Relaxed structures: Sr3Ti2SnO9

A uniaxial stress strained Sr3Ti2SnO9 along [11-20]. Positive strain is tensile. Indices refer to the conventional cell of the ordered crystal (P-3m1). On the cubic axes of the simpler crystal in which Ti and Sn aren't told apart, [11-20] is of the type <110>. The atoms and the rest of the lattice relaxed, so that the only stress is the imposed one.

Sr3Ti2SnO9 (P-3m1), -1.2% uniaxial strain along [11-20], relaxed in r2SCAN:
{"group": "C2/m", "cell": {"a": 9.721, "b": 5.529, "c": 6.884, "beta": 90.03}, "sites": [["O", "2b", 0, 0.5, 0], ["O", "4e", 0.25, 0.25, 0], ["O", "4i", 0.1693, 0, 0.6737], ["O", "8j", 0.0858, 0.2548, 0.3274], ["Sn", "2c", 0, 0, 0.5], ["Sr", "2a", 0, 0, 0], ["Sr", "4i", 0.167, 0.5, 0.6725], ["Ti", "4i", 0.1668, 0.5, 0.1633]]}

Sr3Ti2SnO9 (P-3m1), -1.2% uniaxial strain along [11-20], relaxed in PBEsol:
{"group": "C2/m", "cell": {"a": 9.692, "b": 5.512, "c": 6.868, "beta": 90.06}, "sites": [["O", "2b", 0, 0.5, 0], ["O", "4e", 0.25, 0.25, 0], ["O", "4i", 0.1689, 0, 0.6756], ["O", "8j", 0.0866, 0.2552, 0.3271], ["Sn", "2c", 0, 0, 0.5], ["Sr", "2a", 0, 0, 0], ["Sr", "4i", 0.1672, 0.5, 0.6735], ["Ti", "4i", 0.1669, 0.5, 0.1629]]}

Sr3Ti2SnO9 (P-3m1), -1.2% uniaxial strain along [11-20], relaxed in r2SCAN+rVV10:
{"group": "C2/m", "cell": {"a": 9.695, "b": 5.514, "c": 6.866, "beta": 90.04}, "sites": [["O", "2b", 0, 0.5, 0], ["O", "4e", 0.25, 0.25, 0], ["O", "4i", 0.1694, 0, 0.6736], ["O", "8j", 0.0858, 0.2548, 0.3275], ["Sn", "2c", 0, 0, 0.5], ["Sr", "2a", 0, 0, 0], ["Sr", "4i", 0.167, 0.5, 0.672], ["Ti", "4i", 0.1668, 0.5, 0.1631]]}

Sr3Ti2SnO9 (P-3m1), -2.4% uniaxial strain along [11-20], relaxed in r2SCAN:
{"group": "C2/m", "cell": {"a": 9.751, "b": 5.461, "c": 6.907, "beta": 90.06}, "sites": [["O", "2b", 0, 0.5, 0], ["O", "4e", 0.25, 0.25, 0], ["O", "4i", 0.1686, 0, 0.6747], ["O", "8j", 0.0866, 0.2545, 0.3276], ["Sn", "2c", 0, 0, 0.5], ["Sr", "2a", 0, 0, 0], ["Sr", "4i", 0.1674, 0.5, 0.6731], ["Ti", "4i", 0.1669, 0.5, 0.1633]]}

Sr3Ti2SnO9 (P-3m1), -2.4% uniaxial strain along [11-20], relaxed in PBEsol:
{"group": "C2/m", "cell": {"a": 9.723, "b": 5.445, "c": 6.893, "beta": 90.12}, "sites": [["O", "2b", 0, 0.5, 0], ["O", "4e", 0.25, 0.25, 0], ["O", "4i", 0.1671, 0, 0.6782], ["O", "8j", 0.0884, 0.2548, 0.3281], ["Sn", "2c", 0, 0, 0.5], ["Sr", "2a", 0, 0, 0], ["Sr", "4i", 0.1676, 0.5, 0.6743], ["Ti", "4i", 0.1673, 0.5, 0.1629]]}

Sr3Ti2SnO9 (P-3m1), -2.4% uniaxial strain along [11-20], relaxed in r2SCAN+rVV10:
{"group": "C2/m", "cell": {"a": 9.725, "b": 5.447, "c": 6.889, "beta": 90.08}, "sites": [["O", "2b", 0, 0.5, 0], ["O", "4e", 0.25, 0.25, 0], ["O", "4i", 0.1686, 0, 0.6747], ["O", "8j", 0.0867, 0.2545, 0.3277], ["Sn", "2c", 0, 0, 0.5], ["Sr", "2a", 0, 0, 0], ["Sr", "4i", 0.1674, 0.5, 0.6725], ["Ti", "4i", 0.1669, 0.5, 0.1632]]}

Sr3Ti2SnO9 (P-3m1), -3.6% uniaxial strain along [11-20], relaxed in r2SCAN:
{"group": "C2/m", "cell": {"a": 9.782, "b": 5.394, "c": 6.931, "beta": 90.1}, "sites": [["O", "2b", 0, 0.5, 0], ["O", "4e", 0.25, 0.25, 0], ["O", "4i", 0.1676, 0, 0.6759], ["O", "8j", 0.0876, 0.2541, 0.3279], ["Sn", "2c", 0, 0, 0.5], ["Sr", "2a", 0, 0, 0], ["Sr", "4i", 0.1678, 0.5, 0.6737], ["Ti", "4i", 0.1671, 0.5, 0.1633]]}

Sr3Ti2SnO9 (P-3m1), -3.6% uniaxial strain along [11-20], relaxed in PBEsol:
{"group": "C2/m", "cell": {"a": 9.755, "b": 5.378, "c": 6.918, "beta": 90.19}, "sites": [["O", "2b", 0, 0.5, 0], ["O", "4e", 0.25, 0.25, 0], ["O", "4i", 0.165, 0, 0.6811], ["O", "8j", 0.0903, 0.2545, 0.3292], ["Sn", "2c", 0, 0, 0.5], ["Sr", "2a", 0, 0, 0], ["Sr", "4i", 0.1679, 0.5, 0.6752], ["Ti", "4i", 0.1676, 0.5, 0.163]]}

Sr3Ti2SnO9 (P-3m1), -3.6% uniaxial strain along [11-20], relaxed in r2SCAN+rVV10:
{"group": "C2/m", "cell": {"a": 9.756, "b": 5.38, "c": 6.913, "beta": 90.13}, "sites": [["O", "2b", 0, 0.5, 0], ["O", "4e", 0.25, 0.25, 0], ["O", "4i", 0.1676, 0, 0.6759], ["O", "8j", 0.0876, 0.2542, 0.328], ["Sn", "2c", 0, 0, 0.5], ["Sr", "2a", 0, 0, 0], ["Sr", "4i", 0.1677, 0.5, 0.6731], ["Ti", "4i", 0.1671, 0.5, 0.1632]]}

Sr3Ti2SnO9 (P-3m1), -3.6% uniaxial strain along [11-20], other dimensions held, relaxed in r2SCAN:
{"group": "C2/m", "cell": {"a": 9.692, "b": 5.394, "c": 6.863, "beta": 90.0}, "sites": [["O", "2b", 0, 0.5, 0], ["O", "4e", 0.25, 0.25, 0], ["O", "4i", 0.1681, 0, 0.3247], ["O", "8j", 0.0871, 0.2545, 0.6721], ["Sn", "2c", 0, 0, 0.5], ["Sr", "2a", 0, 0, 0], ["Sr", "4i", 0.1674, 0.5, 0.3277], ["Ti", "4i", 0.167, 0.5, 0.837]]}

Sr3Ti2SnO9 (P-3m1), -3.6% uniaxial strain along [11-20], other dimensions held, relaxed in PBEsol:
{"group": "C2/m", "cell": {"a": 9.663, "b": 5.378, "c": 6.845, "beta": 90.0}, "sites": [["O", "2b", 0, 0.5, 0], ["O", "4e", 0.25, 0.25, 0], ["O", "4i", 0.1657, 0, 0.3196], ["O", "8j", 0.0898, 0.2549, 0.6707], ["Sn", "2c", 0, 0, 0.5], ["Sr", "2a", 0, 0, 0], ["Sr", "4i", 0.1675, 0.5, 0.3266], ["Ti", "4i", 0.1675, 0.5, 0.8374]]}

Sr3Ti2SnO9 (P-3m1), -3.6% uniaxial strain along [11-20], other dimensions held, relaxed in r2SCAN+rVV10:
{"group": "C2/m", "cell": {"a": 9.667, "b": 5.38, "c": 6.844, "beta": 90.0}, "sites": [["O", "2b", 0, 0.5, 0], ["O", "4e", 0.25, 0.25, 0], ["O", "4i", 0.1682, 0, 0.3247], ["O", "8j", 0.0872, 0.2545, 0.672], ["Sn", "2c", 0, 0, 0.5], ["Sr", "2a", 0, 0, 0], ["Sr", "4i", 0.1674, 0.5, 0.3282], ["Ti", "4i", 0.167, 0.5, 0.8371]]}
